Relaxed structures: TaNbC2

In TaNbC2, every Nb atom was replaced by Ti or Hf. Each began in the structure of TaNbC2, and the atoms and the lattice relaxed within its symmetry.

TaNbC2 (P-6), relaxed in r2SCAN (VASP):
{"group": "P-6", "cell": {"a": 5.306, "c": 6.0}, "sites": [["C", "6l", 0.0003, 0.4049, 0.2527], ["Nb", "1e", "2/3", "1/3", 0], ["Nb", "2g", 0, 0, 0.2348], ["Ta", "1c", "1/3", "2/3", 0], ["Ta", "1d", "1/3", "2/3", 0.5], ["Ta", "1f", "2/3", "1/3", 0.5]]}

TaNbC2 (P-6), relaxed in PBEsol (GPAW):
{"group": "P-6", "cell": {"a": 5.252, "c": 5.983}, "sites": [["C", "6l", 0.4067, 0.0002, 0.2503], ["Nb", "1e", "2/3", "1/3", 0], ["Nb", "2g", 0, 0, 0.2462], ["Ta", "1c", "1/3", "2/3", 0], ["Ta", "1d", "1/3", "2/3", 0.5], ["Ta", "1f", "2/3", "1/3", 0.5]]}

TaTiC2 (P-6m2), unstable to distortion according to a learned potential, relaxed in r2SCAN (VASP):
{"group": "P-6m2", "cell": {"a": 5.131, "c": 6.186}, "sites": [["C", "6n", 0.5015, 0.0029, 0.2477], ["Ta", "1c", "1/3", "2/3", 0], ["Ta", "1d", "1/3", "2/3", 0.5], ["Ta", "1f", "2/3", "1/3", 0.5], ["Ti", "1e", "2/3", "1/3", 0], ["Ti", "2g", 0, 0, 0.2498]]}

TaTiC2 (P-6m2), unstable to distortion according to a learned potential, relaxed in PBEsol (GPAW):
{"group": "P-6m2", "cell": {"a": 5.042, "c": 6.236}, "sites": [["C", "6n", 0.5018, 0.0037, 0.2473], ["Ta", "1c", "1/3", "2/3", 0], ["Ta", "1d", "1/3", "2/3", 0.5], ["Ta", "1f", "2/3", "1/3", 0.5], ["Ti", "1e", "2/3", "1/3", 0], ["Ti", "2g", 0, 0, 0.2498]]}

TaHfC2 (P-6m2), unstable to distortion according to a learned potential, relaxed in r2SCAN (VASP):
{"group": "P-6m2", "cell": {"a": 5.227, "c": 6.32}, "sites": [["C", "6n", 0.0036, 0.5018, 0.2535], ["Hf", "1e", "2/3", "1/3", 0], ["Hf", "2g", 0, 0, 0.2519], ["Ta", "1c", "1/3", "2/3", 0], ["Ta", "1d", "1/3", "2/3", 0.5], ["Ta", "1f", "2/3", "1/3", 0.5]]}

TaHfC2 (P-6m2), unstable to distortion according to a learned potential, relaxed in PBEsol (GPAW):
{"group": "P-6m2", "cell": {"a": 5.164, "c": 6.356}, "sites": [["C", "6n", 0.0039, 0.5019, 0.2537], ["Hf", "1e", "2/3", "1/3", 0], ["Hf", "2g", 0, 0, 0.2523], ["Ta", "1c", "1/3", "2/3", 0], ["Ta", "1d", "1/3", "2/3", 0.5], ["Ta", "1f", "2/3", "1/3", 0.5]]}

TaHfC2 (P-6), held on the lattice of TaNbC2, relaxed in r2SCAN (VASP):
{"group": "P-6", "cell": {"a": 5.306, "c": 6.001}, "sites": [["C", "6l", 0.0038, 0.4523, 0.2535], ["Hf", "1e", "2/3", "1/3", 0], ["Hf", "2g", 0, 0, 0.2508], ["Ta", "1c", "1/3", "2/3", 0], ["Ta", "1d", "1/3", "2/3", 0.5], ["Ta", "1f", "2/3", "1/3", 0.5]]}

TaHfC2 (P-6), held on the lattice of TaNbC2, relaxed in PBEsol (GPAW):
{"group": "P-6", "cell": {"a": 5.251, "c": 5.985}, "sites": [["C", "6l", 0.004, 0.4629, 0.2535], ["Hf", "1e", "2/3", "1/3", 0], ["Hf", "2g", 0, 0, 0.251], ["Ta", "1c", "1/3", "2/3", 0], ["Ta", "1d", "1/3", "2/3", 0.5], ["Ta", "1f", "2/3", "1/3", 0.5]]}
